Monoclinic Li2SnMn3O8 from first principles

The starting structure is Materials Project mp-772578.

VASP relaxed the atoms and the lattice in PBE+U, with PBE PAW potentials (Li_sv, O, Mn_pv, Sn_d), a 520 eV cutoff, Gaussian smearing of 0.05 eV, U = 3.9 eV on Mn d and 5×5×3 k-points along the computed cell's own vectors. r2SCAN was run once at that geometry, with no U, from the same starting spins. The spins are collinear and spin–orbit coupling is left out, so no moment has an orbital part. An atom's moment is the part within a sphere round it, so the atoms' moments needn't add up to the cell's. In a test, such moments on V to Ni lay typically 0.2 to 0.4 μB from measured ordered moments. In a test, a search of spin orders like the one below ended with antiparallel spins for three in four known antiferromagnets, and with parallel ones for seven in eight ferromagnets.

Computing times, on virtual CPUs of a shared Intel Xeon server
Method | k-points | Work | Runs | Total CPU time
PBE+U (VASP) | 5×5×3 | 1 cell of 28 atoms, relaxed | 6 | 5.3 h
r2SCAN (VASP) | 5×5×3 | 1 cell of 28 atoms, fixed geometry | 1 | 2.9 h
A total includes any relaxation, mostly from another method's geometry, and further runs for band edges, spin states, other properties or references, whose cells and meshes can differ.

The relaxed crystal lies within 0.1 Å of the higher symmetry Cmc21. In a test of crystals so near a higher symmetry, about one in twenty had stopped over 1 meV per atom short of its minimum. The PBE+U formation energy is against the pure elements, each relaxed by the same method but with no U on Mn. It includes the fitted corrections of Wang et al. (2021) that the Materials Project uses: −0.687 eV for each O and −1.668 eV for each Mn. In a test on known compounds, such values lay typically 0.05 eV per atom from measured enthalpies, and over 0.18 in one case of ten. It doesn't show whether the crystal is stable against other compounds.

The crystal is monoclinic (Cc). Its 28-atom cell in JSON:
{"lattice_angstrom": [[2.9097, -5.3129, 0.0022], [2.9097, 5.3129, 0.0022], [0.0072, 0.0, 9.7705]], "species": ["Li", "Li", "Li", "Li", "O", "O", "O", "O", "O", "O", "O", "O", "O", "O", "O", "O", "O", "O", "O", "O", "Mn", "Mn", "Mn", "Mn", "Mn", "Mn", "Sn", "Sn"], "fractional": [[0.1531, 0.8468, 0.1039], [0.4892, 0.5121, 0.0084], [0.5121, 0.4892, 0.5084], [0.8468, 0.1531, 0.6039], [0.8352, 0.6386, 0.4036], [0.0262, 0.9717, 0.6589], [0.1679, 0.8323, 0.8847], [0.4921, 0.5065, 0.6956], [0.5065, 0.4921, 0.1956], [0.3629, 0.1662, 0.4048], [0.0358, 0.5182, 0.6616], [0.4816, 0.9635, 0.6609], [0.6455, 0.3554, 0.9008], [0.3554, 0.6455, 0.4008], [0.5182, 0.0358, 0.1616], [0.9635, 0.4816, 0.1609], [0.8323, 0.1679, 0.3847], [0.6386, 0.8352, 0.9036], [0.9717, 0.0262, 0.1589], [0.1662, 0.3629, 0.9048], [0.8351, 0.6705, 0.7847], [0.3285, 0.1645, 0.785], [0.3283, 0.6724, 0.7855], [0.6724, 0.3283, 0.2855], [0.6705, 0.8351, 0.2847], [0.1645, 0.3285, 0.285], [0.184, 0.8158, 0.5096], [0.8158, 0.184, 0.0096]]}

Spin moments in μB, in the same order of atoms:
PBE+U: 0.00 0.00 0.00 0.00 −0.02 0.00 −0.04 −0.03 0.03 0.04 0.00 −0.08 −0.01 0.01 0.00 0.08 0.04 0.02 0.00 −0.04 3.84 −3.83 3.13 −3.13 −3.84 3.83 0.00 0.00
r2SCAN: 0.00 0.00 0.00 0.00 −0.06 0.00 −0.02 −0.01 0.01 0.03 0.04 −0.06 −0.01 0.01 −0.04 0.06 0.02 0.06 0.00 −0.03 3.71 −3.69 2.91 −2.91 −3.71 3.69 0.00 0.00

Net spin moment of the 28-atom cell: PBE+U gives 0.00 μB, r2SCAN gives 0.00 μB
Formation energy: PBE+U gives −2.112 eV/atom
Volume: PBE+U gives 10.79 Å³ per atom

In PBE+U the state given has antiparallel spins that cancel, and a gap at the computed k-points. Its spins started with sizes of 5 μB on Mn. The crystal was first relaxed from a start with parallel spins, and two other patterns of signs were then tried at that geometry. The lower lay 2 meV per atom of Mn below the first state, so it was relaxed in its turn and is the one given. The first had parallel spins, with a net moment of 22.00 μB for this cell. So small a difference leaves the true order open. The relaxation kept the symmetry of the atoms and their starting spins. Any distortions of under 0.02 Å were then averaged out. The crystal started in the space group Cmc21 and ended in Cc. That change may belong to this one state at 0 K, and need not be seen in a sample.